Triclinic Zr3S2Te2Se2 from first principles

This crystal was derived from Zr3S2Se4 (R3; itself made from ZrSe2 by substitution) by replacing 50% of the Se by Te in an ordered pattern.

We optimised the atoms and lattice with plane-wave r2SCAN+D3(BJ) in VASP. We then ran the hybrid HSE06+D3(BJ) (VASP) and SOGGA11 (VASP) on the result. For comparison we relaxed it with rev-vdW-DF2 (VASP).

Computing times, on virtual CPUs of a shared AMD EPYC server
Method | k-points | One run
r2SCAN+D3(BJ) (VASP) | 6×6×6 | not given
r2SCAN+D3(BJ) (GPAW) | 6×6×6 | 18 min on 8 CPUs
rev-vdW-DF2 (VASP) | 6×6×6 | not given
SOGGA11 (VASP) | 6×6×6 | not given
r2SCAN (VASP) | 6×6×6 | not given
HSE06+D3(BJ) (VASP) | 4×4×4 | not given
One run is the wall time to compute the 9-atom cell from scratch, at fixed geometry with those k-points, plus any analysis of its bands, orbitals and charges, which differs between methods.

Spin-orbit coupling is left out of the properties listed below, though the crystal holds Te. The formation energy's elemental references include the S8 molecule. SOGGA11 is a GGA of the Minnesota family, which keeps the gradient expansion to second order and was otherwise fitted to molecules. SOGGA11 typically makes a semiconductor's gap 1.0 eV too narrow. The density of states is a broadened average over interpolated bands, and can be 20% or more from the value at the Fermi level itself.

Property | Method and value
Band gap (eV) | r2SCAN+D3(BJ) gives 0.33, HSE06+D3(BJ) gives 0.65, rev-vdW-DF2 gives 0.00, SOGGA11 gives 0.17
Formation energy (eV/atom) | r2SCAN+D3(BJ) gives −1.488, rev-vdW-DF2 gives −1.310
Volume per atom (Å³) | r2SCAN+D3(BJ) gives 27.02, rev-vdW-DF2 gives 26.45
Density of states within 0.4 eV of E_F (states/eV per atom) | rev-vdW-DF2 gives 0.18

In r2SCAN+D3(BJ) the gap is indirect; the valence edge is mainly Te p and Se p; the conduction edge is mainly Zr d.

Its r2SCAN+D3(BJ) energy of mixing from Zr3S2Se4 and Zr3S2Te4 in the R3 structure is +7 meV/atom.

The crystal is triclinic (P1). Its primitive cell in POSCAR format:
Zr3S2Te2Se2
1.0
3.1416 1.9015 6.3558
-3.4556 1.9064 6.5222
-0.1527 -3.8224 6.4436
S Se Te Zr
2 2 2 3
Direct
0.7452 0.7342 0.7393
0.088 0.0628 0.0679
0.57 0.2648 0.9293
0.9178 0.5918 0.2547
0.4455 0.4118 0.4334
0.2239 0.9275 0.5668
0.9897 0.3411 0.6797
0.3365 0.6734 0.9979
0.6835 0.9925 0.3309